Computed properties of Au4Ga7Al (Amm2)

The starting structure is that of AuGa2 (Fm-3m), with 1/8 of the Ga replaced by Al in one ordered arrangement.

We optimised the atoms and lattice with plane-wave PBEsol in GPAW, keeping the symmetry. For comparison we relaxed it with the machine-learned potential PET-OMat-S.

Computing times, on virtual CPUs of a shared server
Method | k-points | One run
PBEsol (GPAW) | 7×4×4 | 2.5 min on 2 CPUs
rSCAN (GPAW) | 7×4×4 | 3.6 min on 6 CPUs
PET-OMat-S | n/a | under 1 s on 1 CPU
One run is the wall time to compute the 12-atom cell from scratch, at fixed geometry with those k-points, plus any analysis of its bands, orbitals and charges, which differs between methods.

The density of states is a broadened average over interpolated bands, and can be 20% or more from the value at the Fermi level itself.

The crystal is orthorhombic (Amm2). Its primitive cell in POSCAR format:
Au4Ga7Al
1.0
4.2627 0 0
0 -4.3053 -6.1437
0 4.3053 -6.1437
Al Ga Au
1 7 4
Direct
0.5 0.6251 0.6251
0.5 0.8744 0.8744
0 0.8729 0.3746
0 0.6256 0.1265
0 0.3746 0.8729
0 0.1265 0.6256
0.5 0.3736 0.3736
0.5 0.1274 0.1274
0 0.0016 0.0016
0.5 0.9951 0.5009
0.5 0.5009 0.9951
0 0.5022 0.5022

Property | Method and value
Formation energy (eV/atom) | PBEsol gives −0.296, PET-OMat-S gives −0.266
Volume per atom (Å³) | PBEsol gives 18.79, PET-OMat-S gives 19.63
Bulk modulus (GPa) | PET-OMat-S gives 74
Density of states within 0.4 eV of E_F (states/eV per atom) | PBEsol gives 0.28

It has no band gap in PBEsol.

At 0 K, PET-OMat-S finds no imaginary vibration in a supercell of 24 atoms.